Crystal record: Pt3NiTe8 (R-3m)

This crystal was built from Pt3NiSe8 (C2/m) by replacing Se by Te.

The geometry is from r2SCAN+D3(BJ) (VASP, 450 eV cutoff) under symmetry constraints. Single-point runs followed with LDA (GPAW). Values from rev-vdW-DF2 (VASP) follow a separate relaxation.

Computing times, on virtual CPUs of a shared AMD EPYC server
Method | k-points | One run
r2SCAN+D3(BJ) (VASP) | 6×6×6 | not given
r2SCAN+D3(BJ) (GPAW) | 6×6×6 | 8.1 min on 8 CPUs
rev-vdW-DF2 (VASP) | 6×6×6 | not given
LDA (GPAW) | 6×6×6 | 4.1 min on 6 CPUs
r2SCAN+rVV10 (VASP) | 6×6×6 | not given
OFR2 (VASP) | 6×6×6 | not given
HSEsol (VASP) | 3×3×3 | not given
HSE06+D3(BJ) (VASP) | 3×3×3 | not given
PBEsol+DMFT (w2dynamics) | 6×6×6 | not given
One run is the wall time to compute the 12-atom cell from scratch, at fixed geometry with those k-points, plus any analysis of its bands, orbitals and charges, which differs between methods. DMFT's k-points and times are for primitive cells, which can have fewer atoms, and one run covers its bands and all the iterations of its loop.

The properties listed below are for a state with no moment on Ni. The density of states is a broadened average over interpolated bands, and can be 20% or more from the value at the Fermi level itself.

data_Pt3NiTe8
_symmetry_space_group_name_H-M 'R-3m'
_symmetry_Int_Tables_number 166
_cell_length_a 7.852
_cell_length_b 7.852
_cell_length_c 17.667
_cell_angle_alpha 90
_cell_angle_beta 90
_cell_angle_gamma 120
loop_
_atom_site_label
_atom_site_fract_x
_atom_site_fract_y
_atom_site_fract_z
Ni1 0 0 0
Te1 0.1619 0.3238 0.0779
Te2 0 0 0.2535
Pt1 0 0.5 0

Formation energy (eV/atom): r2SCAN+D3(BJ) gives −0.351, rev-vdW-DF2 gives −0.289
Volume per atom (Å³): r2SCAN+D3(BJ) gives 26.20, rev-vdW-DF2 gives 26.05
Density of states within 0.4 eV of E_F (states/eV per atom): r2SCAN+D3(BJ) gives 0.36, rev-vdW-DF2 gives 0.45, LDA gives 0.43

It has no band gap in r2SCAN+D3(BJ), and the states at the Fermi level are mainly Te p and Ni d. Dynamical mean-field theory (PBEsol+DMFT in w2dynamics; U = 8.5 eV and J = 0.93 eV on Ni d; a static U of 2 eV on Te p) describes the paramagnet at 600 K. Such results depend on U and J, and some true Mott insulators stay metals. The paramagnet is a Fermi liquid. It has a mass enhancement of 1.1 and no large unscreened d moment.